Relaxed structures: COSe

Hydrostatic pressure was applied to COSe. The atoms and the lattice relaxed at each pressure.

COSe (R3m), at 1 GPa, relaxed in HSE06+D3 (VASP):
{"group": "R3m", "cell": {"a": 6.233, "c": 5.892}, "sites": [["C", "3a", 0, 0, 0.8073], ["O", "3a", 0, 0, 0.004], ["Se", "3a", 0, 0, 0.5189]]}

COSe (R3m), at 1 GPa, relaxed in rVV10 (our DFT code):
{"group": "R3m", "cell": {"a": 6.021, "c": 5.843}, "sites": [["C", "3a", 0, 0, 0.8083], ["O", "3a", 0, 0, 0.0086], ["Se", "3a", 0, 0, 0.5133]]}

COSe (R3m), at 1 GPa, relaxed in r2SCAN+D3(BJ) (our DFT code):
{"group": "R3m", "cell": {"a": 6.048, "c": 5.87}, "sites": [["C", "3a", 0, 0, 0.8076], ["O", "3a", 0, 0, 0.0047], ["Se", "3a", 0, 0, 0.5178]]}

COSe (R3m), at 1 GPa, relaxed in rev-vdW-DF2 (CP2K):
{"group": "R3m", "cell": {"a": 6.027, "c": 5.897}, "sites": [["C", "3a", 0, 0, 0.8073], ["O", "3a", 0, 0, 0.007], ["Se", "3a", 0, 0, 0.5159]]}

COSe (R3m), at 2 GPa, relaxed in HSE06+D3 (VASP):
{"group": "R3m", "cell": {"a": 6.022, "c": 5.814}, "sites": [["C", "3a", 0, 0, 0.8076], ["O", "3a", 0, 0, 0.0069], ["Se", "3a", 0, 0, 0.5157]]}

COSe (R3m), at 2 GPa, relaxed in rVV10 (our DFT code):
{"group": "R3m", "cell": {"a": 5.877, "c": 5.787}, "sites": [["C", "3a", 0, 0, 0.8084], ["O", "3a", 0, 0, 0.0107], ["Se", "3a", 0, 0, 0.5111]]}

COSe (R3m), at 2 GPa, relaxed in r2SCAN+D3(BJ) (our DFT code):
{"group": "R3m", "cell": {"a": 5.887, "c": 5.802}, "sites": [["C", "3a", 0, 0, 0.8078], ["O", "3a", 0, 0, 0.0073], ["Se", "3a", 0, 0, 0.5151]]}

COSe (R3m), at 2 GPa, relaxed in rev-vdW-DF2 (CP2K):
{"group": "R3m", "cell": {"a": 5.87, "c": 5.831}, "sites": [["C", "3a", 0, 0, 0.8075], ["O", "3a", 0, 0, 0.0094], ["Se", "3a", 0, 0, 0.5132]]}

COSe (R3m), at 4 GPa, relaxed in HSE06+D3 (VASP):
{"group": "R3m", "cell": {"a": 5.766, "c": 5.715}, "sites": [["C", "3a", 0, 0, 0.8079], ["O", "3a", 0, 0, 0.0107], ["Se", "3a", 0, 0, 0.5116]]}

COSe (R3m), at 4 GPa, relaxed in rVV10 (our DFT code):
{"group": "R3m", "cell": {"a": 5.684, "c": 5.709}, "sites": [["C", "3a", 0, 0, 0.8086], ["O", "3a", 0, 0, 0.0137], ["Se", "3a", 0, 0, 0.5079]]}

COSe (R3m), at 4 GPa, relaxed in r2SCAN+D3(BJ) (our DFT code):
{"group": "R3m", "cell": {"a": 5.68, "c": 5.711}, "sites": [["C", "3a", 0, 0, 0.8081], ["O", "3a", 0, 0, 0.0108], ["Se", "3a", 0, 0, 0.5114]]}

COSe (R3m), at 4 GPa, relaxed in LDA (Quantum ESPRESSO):
{"group": "R3m", "cell": {"a": 5.492, "c": 5.584}, "sites": [["C", "3a", 0, 0, 0.8085], ["O", "3a", 0, 0, 0.0167], ["Se", "3a", 0, 0, 0.505]]}

COSe (R3m), at 4 GPa, relaxed in rev-vdW-DF2 (CP2K):
{"group": "R3m", "cell": {"a": 5.664, "c": 5.742}, "sites": [["C", "3a", 0, 0, 0.8078], ["O", "3a", 0, 0, 0.0129], ["Se", "3a", 0, 0, 0.5096]]}
